Computed properties of Mn16GaGe (C2/m)

Mn16GaGe was built from Mn8Si (I4/mmm) by replacing 50% of the Si by Ge in an ordered pattern, then replacing Si by Ga.

Method
Structure relaxed by r2SCAN in our DFT code. Relaxed separately: the hybrid HSE06 (our DFT code) and PBEsol (our DFT code).

Computing times, on virtual CPUs of a shared AMD EPYC server
Method | k-points | One run
r2SCAN (our DFT code) | 6×6×5 | 2.5 min on 1 CPU
r2SCAN (VASP) | 6×6×5 | not given
PBEsol (our DFT code) | 6×6×5 | 97 s on 1 CPU
r2SCAN-L (VASP) | 6×6×5 | not given
r2SCAN+rVV10 (VASP) | 6×6×5 | not given
HSE06 (our DFT code) | 6×6×5 | 2.6 min on 12 CPUs
HSEsol (our DFT code) | 6×6×5 | 2.5 min on 12 CPUs
One run is the wall time to compute the 18-atom cell from scratch, at fixed geometry with those k-points, plus any analysis of its bands, orbitals and charges, which differs between methods.

The properties listed below are for a state with no moment on Mn. The formation energy's elemental references include antiferromagnetic fcc Mn. HSE06 tends to make a metal's bands too wide and its moments too large, so a GGA is often nearer to measurement. The density of states is a broadened average over interpolated bands, and can be 20% or more from the value at the Fermi level itself. The k-mesh alone can make changes of about 3% in the density of states, so its trend here is hardly resolved.

Structure
Monoclinic, C2/m (No. 12), with a = 8.239 Å, b = 7.453 Å, c = 7.032 Å, β = 115.2°
Ge 2a (0, 0, 0)
Ga 2c (0, 0, 1/2)
Mn 8j (0.323, 0.324, 0.162), 8j (0.179, 0.179, 0.340), 4g (0, 0.343, 0), 4h (0, 0.345, 1/2), 4i (0.343, 0, 0.170), 4i (0.656, 0, 0.326)

Properties
Property | r2SCAN | HSE06 | PBEsol
Formation energy (eV/atom) | 0.422 | n/a | −0.045
Volume per atom (Å³) | 10.85 | 10.66 | 10.73
Bulk modulus (GPa) | n/a | n/a | 266
Density of states within 0.4 eV of E_F (states/eV per atom) | 1.09 | 0.55 | 1.24
Shear modulus (GPa) | n/a | n/a | 110
Debye temperature from elasticity (K) | n/a | n/a | 535

It has no band gap in r2SCAN, and the states at the Fermi level are mainly Mn d. It has none in HSE06 or HSEsol either.

Stability
At 0 K, PBEsol finds no imaginary vibration at the zone centre, though the machine-learned potential PET-OMat-S finds it unstable, with imaginary vibration at the zone centre (down to 50i cm⁻¹). In r2SCAN it is unstable against its elements.